Computed properties of MgSc2Cu (P4/mmm)

This crystal was modelled from MgSc2Ni (P4/mmm) by replacing Ni by Cu.

Method
Structure relaxed by PBEsol in our DFT code. Relaxed separately: the hybrid HSE06 (our DFT code).

Computing times, on virtual CPUs of a shared AMD EPYC server
Method | k-points | One run
PBEsol (our DFT code) | 11×11×5 | 23 s on 1 CPU
r2SCAN (our DFT code) | 11×11×5 | 29 s on 1 CPU
SCAN+rVV10 (VASP) | 11×11×5 | not given
HSE06 (our DFT code) | 9×9×4 | 52 s on 2 CPUs
HSE03+SOC (our DFT code) | 9×9×4 | 87 s on 8 CPUs
One run is the wall time to compute the 4-atom cell from scratch, at fixed geometry with those k-points, plus any analysis of its bands, orbitals and charges, which differs between methods.

The plasma energy is the unscreened one, from the bands' slopes on the Fermi surface, which was sampled on a fine grid of its own, and not on the k-mesh. It is not the plasmon's energy, which is shifted by transitions between bands. Among metals that have been measured, Drude fits to optical data mostly come within 10% of such values for simple and noble metals. They are up to about 40% lower for transition metals and their compounds, and lower still for strongly correlated ones. The mean over directions is a root mean square. The resistivity is only the part that phonons cause in a perfect, ordered crystal, by the Boltzmann equation with harmonic phonons and no thermal expansion. In tests, half of 74 compounds measured 1.1 to 2 times r2SCAN's value, or 1.2 to 2.1 times PBEsol's, in part from their defects. A quarter measured more, carbides often several times as much, and a few about a third less than was computed. The mean over directions is the inverse of the mean conductivity, and is near a polycrystal's value. HSE06 tends to make a metal's bands too wide and its moments too large, so a GGA is often nearer to measurement.

Structure
The crystal is tetragonal (P4/mmm). Its primitive cell in extended XYZ format, in Å:
4
Lattice="3.2291 0 0 0 3.2291 0 0 0 7.6053" pbc="T T T"
Mg 1.615 1.615 0
Sc 0 0 2.25
Sc 0 0 5.355
Cu 1.615 1.615 3.803

Properties
Formation energy (eV/atom): PBEsol gives −0.149, HSE06 gives −0.175
Volume per atom (Å³): PBEsol gives 19.83, HSE06 gives 20.55
Resistivity from phonons at 300 K (mean over directions), in μΩ cm: PBEsol gives 39.8
Drude plasma energy (mean over directions), in eV: PBEsol gives 3.63

It has no band gap in PBEsol, and the states at the Fermi level are mainly Sc d. It has none in HSE06 or HSE03+SOC either.

Stability
At 0 K, PBEsol finds no imaginary vibration in a supercell of 128 atoms, though r2SCAN in our DFT code finds an imaginary vibration in a supercell of 128 atoms, which may only come from too few k-points.